Hf2ZrNbO8 (Pmm2)

This crystal was built from Hf2ZrTiO8 (Pmm2; itself made from HfO2 by substitution) by replacing Ti by Nb.

Method
Structure relaxed by PBEsol in the program Quantum ESPRESSO. Relaxed separately: the machine-learned potential SevenNet-0.

Computing times, on virtual CPUs of a shared server
Method | k-points | One run
PBEsol (Quantum ESPRESSO) | 9×9×3 | 2.8 min on 8 CPUs
r2SCAN (VASP) | 9×9×3 | not given
SevenNet-0 | n/a | under 1 s on 1 CPU
One run is the wall time to compute the 12-atom cell from scratch, at fixed geometry with those k-points, plus any analysis of its bands, orbitals and charges, which differs between methods.

The density of states is a broadened average over interpolated bands, and can be 20% or more from the value at the Fermi level itself. The orbitals' densities at the program's own Fermi level add up to more than the PBEsol density of states. Two such values in three are over 10% too low, and some by half.

Properties
Formation energy (eV/atom): PBEsol gives −3.282, SevenNet-0 gives −3.169
Volume per atom (Å³): PBEsol gives 10.77, SevenNet-0 gives 11.32
Density of states within 0.4 eV of E_F (states/eV per atom): PBEsol gives 0.26

It has no band gap in PBEsol, and the states at the Fermi level are mainly Nb d.

Stability
At 0 K, SevenNet-0 finds a vibration that is very soft or unstable.

Structure
The crystal is orthorhombic (Pmm2). Its primitive cell in fractional coordinates:
a, b, c = 3.559, 3.559, 10.203 Å; α, β, γ = 90°, 90°, 90°
O 0 0.5 0.3513
O 0.5 0 0.3986
O 0.5 0 0.1439
O 0 0.5 0.0971
O 0 0.5 0.8546
O 0.5 0 0.9014
O 0.5 0 0.6502
O 0 0.5 0.6028
Nb 0 0 0.9996
Zr 0.5 0.5 0.2477
Hf 0.5 0.5 0.7522
Hf 0 0 0.5006